Relaxed structures: Pb3C2Ge

Biaxial strain was applied to Pb3C2Ge in the (0001) plane. Positive strain is tensile. Indices refer to the conventional cell of the ordered crystal (P3m1). The atoms and the rest of the lattice relaxed, so that the only stress is the imposed one.

Pb3C2Ge (P3m1), -0.75% biaxial strain in the (0001) plane, relaxed in PBE (VASP):
{"group": "P3m1", "cell": {"a": 3.956, "c": 10.376}, "sites": [["C", "1b", "1/3", "2/3", 0.65], ["C", "1c", "2/3", "1/3", 0.3528], ["Ge", "1a", 0, 0, 0.0108], ["Pb", "1a", 0, 0, 0.2856], ["Pb", "1b", "1/3", "2/3", 0.8714], ["Pb", "1c", "2/3", "1/3", 0.5794]]}

Pb3C2Ge (P3m1), +0.75% biaxial strain in the (0001) plane, relaxed in PBE (VASP):
{"group": "P3m1", "cell": {"a": 4.016, "c": 10.26}, "sites": [["C", "1b", "1/3", "2/3", 0.6497], ["C", "1c", "2/3", "1/3", 0.3512], ["Ge", "1a", 0, 0, 0.0094], ["Pb", "1a", 0, 0, 0.2859], ["Pb", "1b", "1/3", "2/3", 0.8734], ["Pb", "1c", "2/3", "1/3", 0.5803]]}

Pb3C2Ge (P3m1), +1.5% biaxial strain in the (0001) plane, relaxed in PBE (VASP):
{"group": "P3m1", "cell": {"a": 4.045, "c": 10.214}, "sites": [["C", "1b", "1/3", "2/3", 0.6497], ["C", "1c", "2/3", "1/3", 0.3508], ["Ge", "1a", 0, 0, 0.0086], ["Pb", "1a", 0, 0, 0.2859], ["Pb", "1b", "1/3", "2/3", 0.8743], ["Pb", "1c", "2/3", "1/3", 0.5807]]}

Pb3C2Ge (P3m1), +1.5% biaxial strain in the (0001) plane, other dimensions held, relaxed in PBE (VASP):
{"group": "P3m1", "cell": {"a": 4.045, "c": 10.311}, "sites": [["C", "1b", "1/3", "2/3", 0.65], ["C", "1c", "2/3", "1/3", 0.3515], ["Ge", "1a", 0, 0, 0.0086], ["Pb", "1a", 0, 0, 0.2862], ["Pb", "1b", "1/3", "2/3", 0.8733], ["Pb", "1c", "2/3", "1/3", 0.5804]]}
